Relaxed structures: Sr2Pd4ZnSi3

In Sr2Pd4ZnSi3, every Si atom was replaced by Ge or Pb. Each began in the structure of Sr2Pd4ZnSi3, and the atoms and the lattice relaxed within its symmetry.

Sr2Pd4ZnSi3 (P-4m2), relaxed in PBEsol (our DFT code):
{"group": "P-4m2", "cell": {"a": 4.317, "c": 9.828}, "sites": [["Pd", "1a", 0, 0, 0], ["Pd", "1b", 0.5, 0.5, 0], ["Pd", "2g", 0, 0.5, 0.6311], ["Si", "1d", 0, 0, 0.5], ["Si", "2g", 0, 0.5, 0.8787], ["Sr", "2g", 0, 0.5, 0.2522], ["Zn", "1c", 0.5, 0.5, 0.5]]}

Sr2Pd4ZnSi3 (P-4m2), relaxed in OFR2 (VASP):
{"group": "P-4m2", "cell": {"a": 4.328, "c": 9.86}, "sites": [["Pd", "1a", 0, 0, 0], ["Pd", "1b", 0.5, 0.5, 0], ["Pd", "2g", 0, 0.5, 0.6305], ["Si", "1d", 0, 0, 0.5], ["Si", "2g", 0, 0.5, 0.8785], ["Sr", "2g", 0, 0.5, 0.2521], ["Zn", "1c", 0.5, 0.5, 0.5]]}

Sr2Pd4ZnSi3 (P-4m2), relaxed in HSE12s (our DFT code):
{"group": "P-4m2", "cell": {"a": 4.359, "c": 9.875}, "sites": [["Pd", "1a", 0, 0, 0], ["Pd", "1b", 0.5, 0.5, 0], ["Pd", "2g", 0, 0.5, 0.6336], ["Si", "1d", 0, 0, 0.5], ["Si", "2g", 0, 0.5, 0.8822], ["Sr", "2g", 0, 0.5, 0.2515], ["Zn", "1c", 0.5, 0.5, 0.5]]}

Sr2Pd4ZnSi3 (P-4m2), relaxed in HSE06 (our DFT code):
{"group": "P-4m2", "cell": {"a": 4.36, "c": 9.879}, "sites": [["Pd", "1a", 0, 0, 0], ["Pd", "1b", 0.5, 0.5, 0], ["Pd", "2g", 0, 0.5, 0.633], ["Si", "1d", 0, 0, 0.5], ["Si", "2g", 0, 0.5, 0.8813], ["Sr", "2g", 0, 0.5, 0.252], ["Zn", "1c", 0.5, 0.5, 0.5]]}

Sr2Pd4ZnGe3 (P-4m2), relaxed in PBEsol (our DFT code):
{"group": "P-4m2", "cell": {"a": 4.388, "c": 9.994}, "sites": [["Ge", "1d", 0, 0, 0.5], ["Ge", "2g", 0, 0.5, 0.8762], ["Pd", "1a", 0, 0, 0], ["Pd", "1b", 0.5, 0.5, 0], ["Pd", "2g", 0, 0.5, 0.6272], ["Sr", "2g", 0, 0.5, 0.2513], ["Zn", "1c", 0.5, 0.5, 0.5]]}

Sr2Pd4ZnGe3 (P-4m2), relaxed in OFR2 (VASP):
{"group": "P-4m2", "cell": {"a": 4.395, "c": 10.012}, "sites": [["Ge", "1d", 0, 0, 0.5], ["Ge", "2g", 0, 0.5, 0.8759], ["Pd", "1a", 0, 0, 0], ["Pd", "1b", 0.5, 0.5, 0], ["Pd", "2g", 0, 0.5, 0.6266], ["Sr", "2g", 0, 0.5, 0.2514], ["Zn", "1c", 0.5, 0.5, 0.5]]}

Sr2Pd4ZnGe3 (P-4m2), relaxed in HSE06 (our DFT code):
{"group": "P-4m2", "cell": {"a": 4.438, "c": 10.055}, "sites": [["Ge", "1d", 0, 0, 0.5], ["Ge", "2g", 0, 0.5, 0.8787], ["Pd", "1a", 0, 0, 0], ["Pd", "1b", 0.5, 0.5, 0], ["Pd", "2g", 0, 0.5, 0.6286], ["Sr", "2g", 0, 0.5, 0.2509], ["Zn", "1c", 0.5, 0.5, 0.5]]}

Sr2Pd4ZnPb3 (P-4m2), unstable to distortion according to a learned potential, relaxed in PBEsol (our DFT code):
{"group": "P-4m2", "cell": {"a": 4.704, "c": 10.517}, "sites": [["Pb", "1d", 0, 0, 0.5], ["Pb", "2g", 0, 0.5, 0.8719], ["Pd", "1a", 0, 0, 0], ["Pd", "1b", 0.5, 0.5, 0], ["Pd", "2g", 0, 0.5, 0.6172], ["Sr", "2g", 0, 0.5, 0.2476], ["Zn", "1c", 0.5, 0.5, 0.5]]}

Sr2Pd4ZnPb3 (P-4m2), unstable to distortion according to a learned potential, relaxed in OFR2 (VASP):
{"group": "P-4m2", "cell": {"a": 4.703, "c": 10.549}, "sites": [["Pb", "1d", 0, 0, 0.5], ["Pb", "2g", 0, 0.5, 0.872], ["Pd", "1a", 0, 0, 0], ["Pd", "1b", 0.5, 0.5, 0], ["Pd", "2g", 0, 0.5, 0.6174], ["Sr", "2g", 0, 0.5, 0.2483], ["Zn", "1c", 0.5, 0.5, 0.5]]}

Sr2Pd4ZnPb3 (P-4m2), unstable to distortion according to a learned potential, relaxed in HSE12s (our DFT code):
{"group": "P-4m2", "cell": {"a": 4.821, "c": 10.339}, "sites": [["Pb", "1d", 0, 0, 0.5], ["Pb", "2g", 0, 0.5, 0.8756], ["Pd", "1a", 0, 0, 0], ["Pd", "1b", 0.5, 0.5, 0], ["Pd", "2g", 0, 0.5, 0.6137], ["Sr", "2g", 0, 0.5, 0.2451], ["Zn", "1c", 0.5, 0.5, 0.5]]}

Sr2Pd4ZnPb3 (P-4m2), unstable to distortion according to a learned potential, relaxed in HSE06 (our DFT code):
{"group": "P-4m2", "cell": {"a": 4.812, "c": 10.382}, "sites": [["Pb", "1d", 0, 0, 0.5], ["Pb", "2g", 0, 0.5, 0.8748], ["Pd", "1a", 0, 0, 0], ["Pd", "1b", 0.5, 0.5, 0], ["Pd", "2g", 0, 0.5, 0.614], ["Sr", "2g", 0, 0.5, 0.246], ["Zn", "1c", 0.5, 0.5, 0.5]]}

Sr2Pd4ZnGe3 (P-4m2), held on the lattice of Sr2Pd4ZnSi3, relaxed in r2SCAN (our DFT code):
{"group": "P-4m2", "cell": {"a": 4.35, "c": 9.903}, "sites": [["Ge", "1d", 0, 0, 0.5], ["Ge", "2g", 0, 0.5, 0.8751], ["Pd", "1a", 0, 0, 0], ["Pd", "1b", 0.5, 0.5, 0], ["Pd", "2g", 0, 0.5, 0.6271], ["Sr", "2g", 0, 0.5, 0.2516], ["Zn", "1c", 0.5, 0.5, 0.5]]}

Sr2Pd4ZnGe3 (P-4m2), held on the lattice of Sr2Pd4ZnSi3, relaxed in PBEsol (our DFT code):
{"group": "P-4m2", "cell": {"a": 4.317, "c": 9.828}, "sites": [["Ge", "1d", 0, 0, 0.5], ["Ge", "2g", 0, 0.5, 0.8746], ["Pd", "1a", 0, 0, 0], ["Pd", "1b", 0.5, 0.5, 0], ["Pd", "2g", 0, 0.5, 0.6274], ["Sr", "2g", 0, 0.5, 0.2519], ["Zn", "1c", 0.5, 0.5, 0.5]]}

Sr2Pd4ZnGe3 (P-4m2), held on the lattice of Sr2Pd4ZnSi3, relaxed in OFR2 (VASP):
{"group": "P-4m2", "cell": {"a": 4.328, "c": 9.86}, "sites": [["Ge", "1d", 0, 0, 0.5], ["Ge", "2g", 0, 0.5, 0.8745], ["Pd", "1a", 0, 0, 0], ["Pd", "1b", 0.5, 0.5, 0], ["Pd", "2g", 0, 0.5, 0.627], ["Sr", "2g", 0, 0.5, 0.2519], ["Zn", "1c", 0.5, 0.5, 0.5]]}

Sr2Pd4ZnGe3 (P-4m2), held on the lattice of Sr2Pd4ZnSi3, relaxed in HSE06 (our DFT code):
{"group": "P-4m2", "cell": {"a": 4.36, "c": 9.878}, "sites": [["Ge", "1d", 0, 0, 0.5], ["Ge", "2g", 0, 0.5, 0.877], ["Pd", "1a", 0, 0, 0], ["Pd", "1b", 0.5, 0.5, 0], ["Pd", "2g", 0, 0.5, 0.6288], ["Sr", "2g", 0, 0.5, 0.2517], ["Zn", "1c", 0.5, 0.5, 0.5]]}
